Relaxed structures: IrCo3Si4

In IrCo3Si4, every Ir atom was replaced by Ru or Pt. Each began in the structure of IrCo3Si4, and the atoms and the lattice relaxed within its symmetry.

IrCo3Si4 (R3), relaxed in LDA (VASP):
{"group": "R3", "cell": {"a": 6.311, "c": 7.757}, "sites": [["Co", "9b", 0.1025, 0.6973, 0.5504], ["Ir", "3a", 0, 0, 0.3571], ["Si", "3a", 0, 0, 0.6687], ["Si", "9b", 0.0318, 0.2628, 0.1077]]}

RuCo3Si4 (R3), spin-polarized, relaxed in LDA (VASP):
{"group": "R3", "cell": {"a": 6.287, "c": 7.748}, "sites": [["Co", "9b", 0.1023, 0.691, 0.5476], ["Ru", "3a", 0, 0, 0.3603], ["Si", "3a", 0, 0, 0.6643], ["Si", "9b", 0.0383, 0.2646, 0.1109]]}
